Relaxed structures: MgGeN2

Biaxial strain was applied to MgGeN2 in the (100) plane. Positive strain is tensile. Indices refer to the conventional cell of the ordered crystal (Pna21). The atoms and the rest of the lattice relaxed, so that the only stress is the imposed one.

MgGeN2 (Pna21), +1% biaxial strain in the (100) plane, relaxed in LDA (Quantum ESPRESSO):
{"group": "Pna2_1", "cell": {"a": 5.416, "b": 6.628, "c": 5.185}, "sites": [["Ge", "4a", 0.0737, 0.1255, 0.0078], ["Mg", "4a", 0.0829, 0.6237, 0.0011], ["N", "4a", 0.0588, 0.1064, 0.3661], ["N", "4a", 0.0979, 0.6441, 0.405]]}

MgGeN2 (Pna21), +2% biaxial strain in the (100) plane, relaxed in LDA (Quantum ESPRESSO):
{"group": "Pna2_1", "cell": {"a": 5.377, "b": 6.693, "c": 5.236}, "sites": [["Ge", "4a", 0.0732, 0.1252, 0.0081], ["Mg", "4a", 0.0818, 0.6241, 0.002], ["N", "4a", 0.0572, 0.1058, 0.3647], ["N", "4a", 0.0962, 0.6447, 0.4051]]}

MgGeN2 (Pna21), +3% biaxial strain in the (100) plane, relaxed in LDA (Quantum ESPRESSO):
{"group": "Pna2_1", "cell": {"a": 5.339, "b": 6.759, "c": 5.287}, "sites": [["Ge", "4a", 0.0728, 0.1248, 0.0085], ["Mg", "4a", 0.0808, 0.6243, 0.0028], ["N", "4a", 0.0555, 0.1052, 0.3633], ["N", "4a", 0.0945, 0.6453, 0.4054]]}

MgGeN2 (Pna21), +3% biaxial strain in the (100) plane, other dimensions held, relaxed in LDA (Quantum ESPRESSO):
{"group": "Pna2_1", "cell": {"a": 5.457, "b": 6.759, "c": 5.287}, "sites": [["Ge", "4a", 0.0725, 0.1252, 0.0081], ["Mg", "4a", 0.0833, 0.624, 0.0016], ["N", "4a", 0.0569, 0.1049, 0.3639], ["N", "4a", 0.0985, 0.6456, 0.4065]]}
